Relaxed structures: CsCdBr3

In CsCdBr3, a fraction x of the Cd atoms was replaced by Hg. Every composition used one cell of 10 atoms with 2 of these sites, and the atoms and the lattice relaxed.

CsCdBr3 (Pm-3m), relaxed in PBEsol (GPAW):
{"group": "Pm-3m", "cell": {"a": 5.477}, "sites": [["Br", "3c", 0, 0.5, 0.5], ["Cd", "1b", 0.5, 0.5, 0.5], ["Cs", "1a", 0, 0, 0]]}

Cs2CdHgBr6 (Fm-3m), unstable to distortion according to a learned potential, relaxed in PBE+D3(BJ) (VASP):
{"group": "Fm-3m", "cell": {"a": 11.155}, "sites": [["Br", "24e", 0, 0, 0.2481], ["Cd", "4a", 0, 0, 0], ["Cs", "8c", 0.25, 0.25, 0.25], ["Hg", "4b", 0, 0, 0.5]]}

Cs2CdHgBr6 (Fm-3m), unstable to distortion according to a learned potential, relaxed in r2SCAN (VASP):
{"group": "Fm-3m", "cell": {"a": 11.158}, "sites": [["Br", "24e", 0, 0, 0.2481], ["Cd", "4a", 0, 0, 0], ["Cs", "8c", 0.25, 0.25, 0.25], ["Hg", "4b", 0, 0, 0.5]]}

CsHgBr3 (Pm-3m), relaxed in PBE+D3(BJ) (CP2K):
{"group": "Pm-3m", "cell": {"a": 5.616}, "sites": [["Br", "3c", 0, 0.5, 0.5], ["Cs", "1a", 0, 0, 0], ["Hg", "1b", 0.5, 0.5, 0.5]]}
